Relaxed structures: LaCoSi

One point defect at a time was put into LaCoSi: Co-on-Si antisite; Si-on-Co antisite; H interstitial. The perfect cell has 24 atoms. Its lattice was held, and the atoms relaxed.

A neutral Co-on-Si antisite in LaCoSi (P4/nmm), 24-atom cell, relaxed in PBEsol:
{"group": "I4mm", "cell": {"a": 7.988, "c": 14.358}, "sites": [["Co", "2a", 0, 0, 0.6478], ["Co", "8d", 0, 0.2444, 0.7492], ["Co", "8d", 0, 0.2466, 0.2509], ["La", "2a", 0, 0, 0.4116], ["La", "2a", 0, 0, 0.9131], ["La", "4b", 0, 0.5, 0.4066], ["La", "8c", 0.2419, 0.2419, 0.5949], ["Si", "2a", 0, 0, 0.1649], ["Si", "4b", 0, 0.5, 0.1742], ["Si", "8c", 0.2498, 0.2498, 0.8303]]}

A neutral Si-on-Co antisite in LaCoSi (P4/nmm), 24-atom cell, spin-polarized, relaxed in PBEsol:
{"group": "I-4m2", "cell": {"a": 7.988, "c": 14.358}, "sites": [["Co", "2b", 0, 0, 0.5], ["Co", "4f", 0, 0.5, 0.5006], ["Co", "8g", 0.2485, 0.2485, 0], ["La", "8i", 0, 0.2438, 0.6585], ["La", "8i", 0, 0.2544, 0.1591], ["Si", "2a", 0, 0, 0], ["Si", "8i", 0, 0.2499, 0.4213], ["Si", "8i", 0, 0.2592, 0.914]]}

A neutral H interstitial in LaCoSi (P4/nmm), 24-atom cell, spin-polarized, relaxed in PBEsol:
{"group": "I-4m2", "cell": {"a": 7.988, "c": 14.358}, "sites": [["Co", "2a", 0, 0, 0], ["Co", "2b", 0, 0, 0.5], ["Co", "4f", 0, 0.5, 0.5011], ["Co", "8g", 0.249, 0.249, 0.5], ["H", "2c", 0, 0.5, 0.25], ["La", "8i", 0, 0.2495, 0.8422], ["La", "8i", 0, 0.255, 0.3407], ["Si", "8i", 0, 0.248, 0.5815], ["Si", "8i", 0, 0.2495, 0.079]]}
